Crystal record: Ti4NiAu (P4/mmm)

This crystal was built from Ti4NiCu (P4/mmm) by replacing Cu by Au.

How was it computed?
Our DFT code relaxed the cell in r2SCAN, with our DFT code's soft PAW datasets, plane waves to 500 eV, Gaussian smearing of 0.1 eV. A copy was also relaxed with the hybrid HSE06 (our DFT code) and PBEsol (our DFT code).

Computing times, on virtual CPUs of a shared Intel Xeon server
Method | k-points | One run
r2SCAN (our DFT code) | 14×14×4 | 2.1 min on 1 CPU
r2SCAN (VASP) | 14×14×4 | not given
PBEsol (our DFT code) | 14×14×4 | 81 s on 1 CPU
r2SCAN+rVV10 (our DFT code) | 14×14×4 | 4.3 min on 1 CPU
HSE06 (our DFT code) | 11×11×3 | 98 s on 4 CPUs
One run is the wall time to compute the 6-atom cell from scratch, at fixed geometry with those k-points, plus any analysis of its bands, orbitals and charges, which differs between methods.

The properties listed below are for a state with no moment on Ni. HSE06 tends to make a metal's bands too wide and its moments too large, so a GGA is often nearer to measurement. The density of states is a broadened average over interpolated bands, and can be 20% or more from the value at the Fermi level itself.

Where are the atoms?
The crystal is tetragonal (P4/mmm). Its primitive cell in JSON:
{"lattice_angstrom": [[2.9953, 0.0, 0.0], [0.0, 2.9953, 0.0], [0.0, 0.0, 10.509]], "species": ["Ti", "Ti", "Ti", "Ti", "Ni", "Au"], "fractional": [[0.0, 0.0, 0.3186], [0.0, 0.0, 0.6814], [0.5, 0.5, 0.1445], [0.5, 0.5, 0.8555], [0.0, 0.0, 0.0], [0.5, 0.5, 0.5]]}

What is known of its stability?
At 0 K, r2SCAN finds no imaginary vibration at the zone centre.

What does the calculation predict?
Property | r2SCAN | HSE06 | PBEsol
Formation energy (eV/atom) | −0.339 | −0.317 | −0.344
Volume per atom (Å³) | 15.71 | 15.64 | 15.34
Bulk modulus (GPa) | n/a | n/a | 152
Density of states at E_F (states/eV per atom) | 0.65 | 0.48 | 0.68
Shear modulus (GPa) | n/a | n/a | 60
Debye temperature from elasticity (K) | n/a | n/a | 365

It has no band gap in r2SCAN, and the states at the Fermi level are mainly Ti d. It has none in HSE06 either. The force field EAM has no result, as it relaxes the crystal to another structure.